Relaxed structures: PbS2

In PbS2, every S atom was replaced by Se or Te. Each began in the structure of PbS2, and the atoms and the lattice relaxed within its symmetry.

PbS2 (Pa-3), relaxed in PBEsol (our DFT code):
{"group": "Pa-3", "cell": {"a": 6.855}, "sites": [["Pb", "4a", 0, 0, 0], ["S", "8c", 0.0876, 0.5876, 0.9124]]}

PbS2 (Pa-3), relaxed in BEEF-vdW (VASP):
{"group": "Pa-3", "cell": {"a": 7.025}, "sites": [["Pb", "4a", 0, 0, 0], ["S", "8c", 0.0857, 0.5857, 0.9143]]}

PbS2 (Pa-3), relaxed in rev-vdW-DF2 (CP2K):
{"group": "Pa-3", "cell": {"a": 6.986}, "sites": [["Pb", "4a", 0, 0, 0], ["S", "8c", 0.0873, 0.5873, 0.9127]]}

PbSe2 (Pa-3), relaxed in PBEsol (our DFT code):
{"group": "Pa-3", "cell": {"a": 7.144}, "sites": [["Pb", "4a", 0, 0, 0], ["Se", "8c", 0.0958, 0.5958, 0.9042]]}

PbSe2 (Pa-3), relaxed in BEEF-vdW (VASP):
{"group": "Pa-3", "cell": {"a": 7.348}, "sites": [["Pb", "4a", 0, 0, 0], ["Se", "8c", 0.0944, 0.5944, 0.9056]]}

PbSe2 (Pa-3), relaxed in rev-vdW-DF2 (CP2K):
{"group": "Pa-3", "cell": {"a": 7.289}, "sites": [["Pb", "4a", 0, 0, 0], ["Se", "8c", 0.0961, 0.5961, 0.9039]]}

PbTe2 (Pa-3), relaxed in PBEsol (our DFT code):
{"group": "Pa-3", "cell": {"a": 7.62}, "sites": [["Pb", "4a", 0, 0, 0], ["Te", "8c", 0.1047, 0.6047, 0.8953]]}

PbTe2 (Pa-3), relaxed in BEEF-vdW (VASP):
{"group": "Pa-3", "cell": {"a": 7.863}, "sites": [["Pb", "4a", 0, 0, 0], ["Te", "8c", 0.1026, 0.6026, 0.8974]]}

PbTe2 (Pa-3), relaxed in rev-vdW-DF2 (CP2K):
{"group": "Pa-3", "cell": {"a": 7.802}, "sites": [["Pb", "4a", 0, 0, 0], ["Te", "8c", 0.1048, 0.6048, 0.8952]]}

PbSe2 (Pa-3), held on the lattice of PbS2, relaxed in PBEsol (our DFT code):
{"group": "Pa-3", "cell": {"a": 6.855}, "sites": [["Pb", "4a", 0, 0, 0], ["Se", "8c", 0.0991, 0.5991, 0.9009]]}

PbSe2 (Pa-3), held on the lattice of PbS2, relaxed in BEEF-vdW (VASP):
{"group": "Pa-3", "cell": {"a": 7.025}, "sites": [["Pb", "4a", 0, 0, 0], ["Se", "8c", 0.0976, 0.5976, 0.9024]]}

PbSe2 (Pa-3), held on the lattice of PbS2, relaxed in r2SCAN (our DFT code):
{"group": "Pa-3", "cell": {"a": 6.928}, "sites": [["Pb", "4a", 0, 0, 0], ["Se", "8c", 0.0976, 0.5976, 0.9024]]}

PbSe2 (Pa-3), held on the lattice of PbS2, relaxed in rev-vdW-DF2 (CP2K):
{"group": "Pa-3", "cell": {"a": 6.987}, "sites": [["Pb", "4a", 0, 0, 0], ["Se", "8c", 0.0993, 0.5993, 0.9007]]}
